Crystal record: MgGeZnSe3 (P3m1)

MgGeZnSe3 was derived from CdSnZnSe3 (P3m1; itself made from CdSe by substitution) by replacing Cd by Mg, then replacing Sn by Ge.

Method
VASP relaxed the cell in r2SCAN, with PBE PAW potentials (Mg, Zn, Ge_d, Se), a 500 eV cutoff, Gaussian smearing of 0.1 eV. That geometry also served for the hybrid HSE06 (VASP). A copy was also relaxed with PBEsol (VASP) and the machine-learned potential PET-OMat-S.

Computing times, on virtual CPUs of a shared Intel Xeon server
Method | k-points | One run
r2SCAN (VASP) | 11×11×4 | not given
r2SCAN (GPAW) | 11×11×4 | 6.5 min on 4 CPUs
PBEsol (VASP) | 11×11×4 | not given
MS2 (GPAW) | 11×11×4 | 12 min on 2 CPUs
TM (VASP) | 11×11×4 | not given
HSE06 (VASP) | 10×10×4 | not given
sX-LDA (VASP) | 6×6×2 | not given
PET-OMat-S | n/a | under 1 s on 1 CPU
One run is the wall time to compute the 6-atom cell from scratch, at fixed geometry with those k-points, plus any analysis of its bands, orbitals and charges, which differs between methods. HSE06 (VASP) takes its exact exchange from every second k-point along each axis.

A machine-learned potential finds that this structure, once disturbed, distorts and gains at least 33 meV per atom.

Properties
Method | Band gap (eV) | Formation energy (eV/atom) | Volume per atom (Å³)
r2SCAN | 0.26 | −0.685 | 20.61
HSE06 | 0.55 | n/a | n/a
PBEsol | 0.00 | −0.617 | 20.16
PET-OMat-S | n/a | −0.598 | 21.11

Stability
At 0 K, PET-OMat-S finds a vibration that is very soft or unstable.

Structure
Trigonal, P3m1 (No. 156), with a = 3.881 Å, c = 9.480 Å
Zn 1a (0, 0, 0.001)
Se 1b (1/3, 2/3, 0.848), 1a (0, 0, 0.493), 1c (2/3, 1/3, 0.161)
Mg 1b (1/3, 2/3, 0.327)
Ge 1c (2/3, 1/3, 0.671)

Mg has 6 Se at 2.74 Å; Zn has 6 Se at 2.67 to 2.70 Å; Ge has 6 Se at 2.80 Å.